Relaxed structures: Ti

In pure Ti, a fraction x of the Ti atoms was replaced by Ag. Every composition used one cell of 4 atoms, and the atoms and the lattice relaxed.

Ti (Cmcm), relaxed in PBE (VASP):
{"group": "Cmcm", "cell": {"a": 2.933, "b": 5.081, "c": 4.642}, "sites": [["Ti", "4c", 0, 0.3334, 0.25]]}

Ti3Ag (Imm2), relaxed in PBE (VASP):
{"group": "Imm2", "cell": {"a": 2.93, "b": 9.342, "c": 5.052}, "sites": [["Ag", "2b", 0, 0.5, 0.6667], ["Ti", "2a", 0, 0, 0.6897], ["Ti", "4d", 0, 0.241, 0.3218]]}

TiAg (C2/m), relaxed in PBE (VASP):
{"group": "C2/m", "cell": {"a": 10.487, "b": 2.882, "c": 5.136, "beta": 117.23}, "sites": [["Ag", "4i", 0.1236, 0.5, 0.952], ["Ti", "4i", 0.13, 0, 0.4611]]}

Ag (Cmcm), relaxed in PBE (VASP):
{"group": "Cmcm", "cell": {"a": 2.936, "b": 5.058, "c": 4.814}, "sites": [["Ag", "4c", 0, 0.3325, 0.25]]}
